Al2PCl (R-3m)

Al2PCl was built from In2PCl (R-3m; itself made from InTe by substitution) by replacing In by Al.

Method
The DFT code relaxed the cell in PBEsol, with the DFT code's soft PAW datasets, plane waves to 420 eV, Gaussian smearing of 0.1 eV. A copy was also relaxed with the machine-learned potential PET-OMat-S.

Computing times, on virtual CPUs of a shared Intel Xeon (Granite Rapids) server
Method | k-points | One run
PBEsol | 11×11×11 | 39 s on 1 CPU
PET-OMat-S | n/a | under 1 s on 1 CPU
One run is the wall time to compute the 4-atom cell from scratch, at fixed geometry with those k-points, plus any analysis of its bands, orbitals and charges, which differs between methods.

A machine-learned potential finds that this structure, once disturbed, distorts and gains at least 133 meV per atom. The density of states is a broadened average over interpolated bands, and can be 20% or more from the value at the Fermi level itself. PBEsol: This metal's phonons change too much with the k-mesh or smearing to give. The formation energy's elemental references include orthorhombic P. The Fermi velocity is from interpolated bands, which at times puts it 10 to 20% too low.

Structure
The crystal is trigonal (R-3m). Its primitive cell in fractional coordinates:
a, b, c = 3.69, 3.69, 6.747 Å; α, β, γ = 105.87°, 105.87°, 60°
P 0 0 0
Cl 0.5 0.5 0.5
Al 0.2651 0.2651 0.7954
Al 0.7349 0.7349 0.2046

Properties
Property | PBEsol | PET-OMat-S
Formation energy (eV/atom) | −0.337 | −0.371
Volume per atom (Å³) | 18.87 | 19.76
Density of states at E_F (states/eV per atom) | 0.43 | n/a
Mean Fermi velocity (10⁵ m/s) | 6.0 | n/a

It has no band gap in PBEsol.

Stability
At 0 K, PET-OMat-S finds it unstable, with imaginary vibration at the zone centre (down to 87i cm⁻¹).